Relaxed structures: MgCd2Hg2S5

One point defect at a time was put into MgCd2Hg2S5: Cd vacancy (site 2 of 2); Hg vacancy (site 2 of 2); S interstitial. The perfect cell has 30 atoms. Its lattice was held, and the atoms relaxed.

A neutral Cd vacancy (site 2 of 2) in MgCd2Hg2S5 (Imm2), 30-atom cell, spin-polarized, relaxed in r2SCAN:
29
Lattice="4.1475 4.1489 0 8.2951 -4.1489 0 -2.0738 -2.0745 -14.5653" pbc="T T T"
Cd 2.074 -2.074 -14.53
S -0.003 -2.123 -13.103
S 8.295 -2.074 -13.133
S 4.15 -2.026 -13.103
Cd 4.112 -4.098 -11.687
Cd 0.035 -0.051 -11.687
S 2.171 0.011 -10.309
S 6.124 -0.011 -10.309
S 6.221 -4.149 -10.192
Hg 2.074 -2.074 -8.944
Hg 6.237 -1.979 -8.801
Hg 2.058 1.979 -8.801
S 4.127 -2.081 -7.278
S 4.168 2.081 -7.278
S 8.295 -2.074 -7.239
Hg 4.148 0 -5.773
Hg 0 -0.029 -5.733
Hg 8.295 0.029 -5.733
S 2.08 0.002 -4.225
S 6.215 -0.002 -4.225
S 10.369 0 -4.219
Mg 6.219 -2.071 -2.858
Mg 2.076 2.071 -2.858
Mg 6.221 2.074 -2.86
S 4.15 -2.068 -1.534
S 8.295 -2.074 -1.531
S 4.145 2.068 -1.534
Cd 0.045 -0.01 -0.011
Cd 8.25 0.01 -0.011

A neutral Cd vacancy (site 2 of 2) in MgCd2Hg2S5 (Imm2), 30-atom cell, spin-polarized, relaxed in PBEsol (doubtful):
29
Lattice="4.1212 4.1224 0 8.2425 -4.1224 0 -2.0606 -2.0612 -14.4191" pbc="T T T"
Cd -1.995 -2.069 -14.4
Cd 6.116 -2.053 -14.4
Cd 2.061 -2.061 -14.339
S 8.242 -2.061 -12.996
S 0 -2.157 -12.923
S 4.121 -1.965 -12.923
Cd 4.081 -4.063 -11.588
Cd 0.04 -0.059 -11.588
S 2.17 0.002 -10.228
S 6.073 -0.002 -10.228
S 6.182 -4.122 -10.107
Hg 2.061 -2.061 -8.847
Hg 6.2 -1.965 -8.741
Hg 2.043 1.965 -8.741
S 4.107 -2.068 -7.225
S 8.242 -2.061 -7.193
S 4.136 2.068 -7.225
Hg 0.001 -0.022 -5.696
Hg 4.121 0 -5.729
Hg 8.242 0.022 -5.696
S 2.066 0.002 -4.207
S 6.177 -0.002 -4.207
S 10.303 0 -4.202
Mg 6.178 -2.06 -2.819
Mg 2.064 2.06 -2.819
Mg 6.182 2.061 -2.821
S 4.122 -2.051 -1.482
S 8.242 -2.061 -1.482
S 4.12 2.051 -1.482

A neutral Hg vacancy (site 2 of 2) in MgCd2Hg2S5 (Imm2), 30-atom cell, spin-polarized, relaxed in r2SCAN:
29
Lattice="4.1475 4.1489 0 8.2951 -4.1489 0 -2.0738 -2.0745 -14.5653" pbc="T T T"
S 0.004 -2.067 -13.133
S 4.148 -2.074 -13.132
S 8.291 -2.082 -13.133
Cd 4.186 -4.153 -11.63
Cd 0 0 -11.585
Cd 4.109 0.004 -11.63
S 6.215 -4.249 -10.151
S 6.221 0 -10.173
S 2.08 0.1 -10.151
Hg 6.283 -2.186 -8.75
Hg 2.012 -1.963 -8.75
S 8.365 -2.069 -7.309
S 4.077 2.069 -7.309
S 4.148 -2.074 -7.24
Hg 0 0 -5.874
Hg 8.295 -0.078 -5.791
Hg 4.148 0.078 -5.791
S 2.062 -0.001 -4.261
S 10.381 0.001 -4.261
S 6.221 0 -4.25
Mg 6.22 -2.083 -2.913
Mg 2.074 2.074 -2.918
Mg 6.223 2.083 -2.913
S 4.148 -2.074 -1.561
S 8.294 -2.075 -1.563
S 4.148 2.075 -1.563
Cd 0 0 -0.051
Cd 4.145 0.001 -0.057
Cd 8.298 -0.001 -0.057

A neutral Hg vacancy (site 2 of 2) in MgCd2Hg2S5 (Imm2), 30-atom cell, spin-polarized, relaxed in PBEsol (doubtful):
29
Lattice="4.1212 4.1224 0 8.2425 -4.1224 0 -2.0606 -2.0612 -14.4191" pbc="T T T"
S 4.121 -2.061 -12.971
S 8.239 -2.073 -12.972
S 0.004 -2.05 -12.972
Cd 4.181 -4.127 -11.485
Cd 4.062 0.005 -11.485
Cd 0 0 -11.428
S 6.182 0 -10.065
S 6.18 -4.257 -10.005
S 2.063 0.135 -10.005
Hg 6.232 -2.165 -8.667
Hg 2.01 -1.958 -8.667
S 8.352 -2.067 -7.299
S 4.012 2.067 -7.299
S 4.121 -2.061 -7.178
Hg 0 0 -5.852
Hg 8.238 -0.112 -5.779
Hg 4.125 0.112 -5.779
S 2.049 -0.001 -4.263
S 6.182 0 -4.253
S 10.315 0.001 -4.263
Mg 6.179 -2.069 -2.892
Mg 2.061 2.061 -2.896
Mg 6.185 2.069 -2.892
S 4.121 -2.061 -1.519
S 8.24 -2.061 -1.521
S 4.123 2.061 -1.521
Cd 0 0 -0.025
Cd 4.119 0.001 -0.03
Cd 8.244 -0.001 -0.03

A neutral S interstitial in MgCd2Hg2S5 (Imm2), 30-atom cell, relaxed in r2SCAN:
31
Lattice="4.1475 4.1489 0 8.2951 -4.1489 0 -2.0738 -2.0745 -14.5653" pbc="T T T"
S -0.001 -1.99 -13.212
S 8.309 -1.987 -13.186
S 4.159 -1.996 -13.12
Cd 8.321 -4.079 -11.761
Cd 4.134 -4.095 -11.705
Cd 4.147 0.109 -11.716
S 6.236 -4.027 -10.3
S 2.062 0.226 -10.294
S 6.214 0.049 -10.248
Hg 1.937 -1.878 -8.983
Hg 5.942 -1.994 -8.724
Hg 10.063 -1.774 -8.732
S 4.038 2.02 -7.402
S 8.142 -2.353 -7.301
S 3.887 -2.093 -7.329
Hg 4.27 -0.083 -5.897
Hg 7.907 -0.451 -5.823
Hg 0.526 -0.448 -5.788
S 5.679 -3.195 -5.062
S 2.28 0.085 -4.171
S 6.118 0.16 -4.172
S 6.975 -4.257 -3.811
Mg 6.171 -1.982 -2.917
Mg 6.286 2.188 -2.843
Mg 2.071 2.026 -2.717
S 4.175 -2.001 -1.505
S 8.26 -1.923 -1.534
S 4.217 2.131 -1.497
Cd 8.278 -4.036 -0.114
Cd 4.196 0.063 -0.034
Cd 8.292 0.098 -0.028

A neutral S interstitial in MgCd2Hg2S5 (Imm2), 30-atom cell, relaxed in PBEsol:
31
Lattice="4.1212 4.1224 0 8.2425 -4.1224 0 -2.0606 -2.0612 -14.4191" pbc="T T T"
S -0.01 -1.976 -13.073
S 4.121 -1.988 -12.982
S 8.248 -1.983 -13.044
Cd 4.103 -4.075 -11.586
Cd 8.238 -4.055 -11.629
Cd 4.117 0.108 -11.604
S 6.178 -4.048 -10.18
S 2.041 0.18 -10.196
S 6.166 0.02 -10.149
Hg 1.985 -1.917 -8.886
Hg 5.942 -2.026 -8.652
Hg 10.083 -1.87 -8.635
S 4.06 2.003 -7.336
S 8.1 -2.313 -7.223
S 3.905 -2.084 -7.243
Hg 0.468 -0.356 -5.765
Hg 7.86 -0.4 -5.77
Hg 4.228 -0.061 -5.837
S 5.657 -3.136 -5.035
S 2.264 0.102 -4.165
S 6.075 0.164 -4.139
S 6.957 -4.213 -3.777
Mg 6.116 -1.957 -2.876
Mg 6.23 2.196 -2.829
Mg 2.032 2.024 -2.702
S 4.127 -1.979 -1.469
S 8.187 -1.908 -1.494
S 4.171 2.13 -1.48
Cd 8.218 -4.011 -0.101
Cd 4.159 0.079 -0.03
Cd 8.23 0.104 -0.014
